Relaxed structures: BiAsS3

Films of BiAsS3 with (010) faces were cut to different thicknesses. Each has the bulk's composition, and bare surfaces. Indices refer to the conventional cell of the ordered crystal (Pnma). The in-plane lattice was held at the bulk's, and all atoms relaxed.

BiAsS3 (Pnma), relaxed in LDA (CP2K):
{"group": "Pnma", "cell": {"a": 8.993, "b": 3.755, "c": 12.968}, "sites": [["As", "4c", 0.1528, 0.25, 0.4423], ["Bi", "4c", 0.009, 0.25, 0.8535], ["S", "4c", 0.0019, 0.75, 0.3804], ["S", "4c", 0.1682, 0.25, 0.0256], ["S", "4c", 0.2033, 0.75, 0.7852]]}

The (010) surface of BiAsS3 (Pnma), 3.8 Å film, relaxed in PBEsol (our DFT code):
20
Lattice="12.9864 0 0 0 9.2138 0 0 0 14.8857" pbc="T T F"
S 4.916 4.466 6.171
S 1.577 9.073 6.171
S 10.246 2.401 6.268
Bi 7.998 3.805 6.324
S 9.234 7.007 6.268
Bi 11.482 8.412 6.324
As 4.625 2.206 6.549
As 1.868 6.813 6.549
S 6.792 1.688 7.04
S 12.687 6.294 7.04
S 0.299 2.919 7.846
S 6.194 7.526 7.846
As 11.118 2.401 8.337
As 8.361 7.008 8.337
Bi 1.504 0.802 8.562
S 3.753 2.206 8.618
Bi 4.989 5.409 8.562
S 2.74 6.813 8.618
S 11.409 0.141 8.715
S 8.07 4.748 8.715

The (010) surface of BiAsS3 (Pnma), 3.8 Å film, relaxed in LDA (CP2K):
20
Lattice="12.9668 0 0 0 8.995 0 0 0 14.8857" pbc="T T F"
S 10.317 2.498 6.219
S 4.885 4.255 6.187
S 9.133 6.996 6.219
S 1.599 8.752 6.187
Bi 7.997 3.742 6.339
Bi 11.453 8.239 6.339
As 4.717 1.993 6.608
As 1.767 6.49 6.608
S 6.9 1.603 7.161
S 12.551 6.1 7.161
S 0.416 2.895 7.725
S 6.067 7.392 7.725
As 11.2 2.505 8.277
As 8.25 7.002 8.277
Bi 1.513 0.756 8.547
Bi 4.97 5.253 8.547
S 11.368 0.242 8.699
S 3.834 1.999 8.667
S 8.082 4.74 8.699
S 2.65 6.497 8.667

The (010) surface of BiAsS3 (Pnma), 5.7 Å film, relaxed in PBEsol (our DFT code):
30
Lattice="12.9864 0 0 0 9.2138 0 0 0 16.7714" pbc="T T F"
S 9.673 2.56 5.311
S 9.807 7.167 5.311
Bi 10.924 0.538 5.961
Bi 8.555 5.145 5.961
S 3.473 2.717 6.582
S 3.02 7.324 6.582
S 0.224 2.079 6.705
S 6.269 6.686 6.705
As 5.551 1.997 6.781
As 0.942 6.603 6.781
S 5.237 0.332 8.386
Bi 2.233 1.059 8.386
S 10.138 1.215 8.386
As 11.911 2.878 8.386
S 6.43 3.459 8.386
S 1.256 4.939 8.386
Bi 4.26 5.666 8.386
S 9.341 5.822 8.386
As 7.568 7.485 8.386
S 0.063 8.066 8.386
As 5.551 1.997 9.991
As 0.942 6.603 9.991
S 0.224 2.079 10.066
S 6.269 6.686 10.066
S 3.473 2.717 10.189
S 3.02 7.324 10.189
Bi 10.924 0.538 10.81
Bi 8.555 5.145 10.81
S 9.673 2.56 11.46
S 9.807 7.167 11.46

The (010) surface of BiAsS3 (Pnma), 5.7 Å film, relaxed in LDA (CP2K):
30
Lattice="12.9668 0 0 0 8.995 0 0 0 16.7714" pbc="T T F"
S 9.653 2.435 5.291
S 9.797 6.933 5.291
Bi 10.908 0.432 6.04
Bi 8.542 4.93 6.04
S 3.547 2.761 6.644
S 2.937 7.258 6.644
S 0.273 2.03 6.701
S 6.211 6.527 6.701
As 5.591 1.972 6.782
As 0.892 6.469 6.782
S 5.251 0.292 8.386
Bi 2.214 0.926 8.386
S 10.1 1.253 8.386
As 11.995 2.885 8.386
S 6.504 3.427 8.386
S 1.232 4.789 8.386
Bi 4.269 5.423 8.386
S 9.35 5.751 8.386
As 7.455 7.382 8.386
S 12.946 7.924 8.386
As 5.591 1.972 9.99
As 0.892 6.469 9.99
S 0.273 2.03 10.07
S 3.547 2.761 10.128
S 6.211 6.527 10.07
S 2.937 7.258 10.128
Bi 10.908 0.432 10.731
Bi 8.542 4.93 10.731
S 9.653 2.435 11.48
S 9.797 6.933 11.48

The (010) surface of BiAsS3 (Pnma), 7.5 Å film, relaxed in PBEsol (our DFT code):
40
Lattice="12.9864 0 0 0 9.2138 0 0 0 18.657" pbc="T T F"
S 0.319 1.646 6.412
S 11.132 4.132 6.375
S 6.174 6.253 6.412
S 8.348 8.739 6.375
S 3.809 2.82 6.5
S 2.684 7.427 6.5
Bi 8.346 4.604 6.611
Bi 11.133 9.211 6.611
As 5.791 1.693 6.753
As 0.703 6.3 6.753
Bi 2.164 0.253 8.012
As 12.24 3.063 7.965
Bi 4.329 4.86 8.012
As 7.24 7.67 7.965
S 5.019 0.144 8.141
S 1.474 4.751 8.141
S 6.822 3.2 8.27
S 12.657 7.807 8.27
S 10.349 1.506 8.483
S 9.131 6.113 8.483
S 3.856 3.1 10.174
S 2.637 7.707 10.174
S 0.329 1.406 10.387
S 6.164 6.013 10.387
S 11.512 4.463 10.516
S 7.968 9.07 10.516
Bi 8.658 4.354 10.646
Bi 10.822 8.961 10.646
As 5.746 1.544 10.692
As 0.747 6.151 10.692
As 12.284 2.914 11.904
As 7.196 7.521 11.904
Bi 1.853 0.002 12.046
Bi 4.64 4.609 12.046
S 10.303 1.786 12.157
S 6.813 2.961 12.245
S 9.177 6.393 12.157
S 12.667 7.568 12.245
S 4.638 0.475 12.282
S 1.855 5.082 12.282

The (010) surface of BiAsS3 (Pnma), 7.5 Å film, relaxed in LDA (CP2K):
40
Lattice="12.9668 0 0 0 8.995 0 0 0 18.657" pbc="T T F"
S 0.297 1.54 6.397
S 6.187 6.037 6.397
S 3.716 2.626 6.57
S 11.315 4.321 6.583
S 2.768 7.123 6.57
S 8.135 8.819 6.583
Bi 8.269 4.45 6.657
Bi 11.181 8.947 6.657
As 5.796 1.52 6.841
As 0.687 6.017 6.841
Bi 2.17 0.206 7.987
Bi 4.314 4.703 7.987
As 12.216 3.013 8.087
As 7.234 7.511 8.087
S 6.779 3.075 8.348
S 12.671 7.572 8.348
S 5.009 0.086 8.356
S 10.269 1.551 8.392
S 1.474 4.583 8.356
S 9.181 6.048 8.392
S 0.296 1.423 10.309
S 3.786 2.946 10.265
S 11.493 4.412 10.301
S 6.188 5.92 10.309
S 2.697 7.444 10.265
S 7.958 8.909 10.301
As 5.732 1.484 10.57
As 0.751 5.982 10.57
Bi 8.653 4.292 10.67
Bi 10.797 8.789 10.67
As 12.28 2.978 11.816
As 7.171 7.475 11.816
Bi 1.786 0.048 12
Bi 4.698 4.545 12
S 4.832 0.176 12.074
S 10.199 1.872 12.087
S 1.652 4.673 12.074
S 9.251 6.369 12.087
S 6.78 2.958 12.26
S 12.67 7.455 12.26
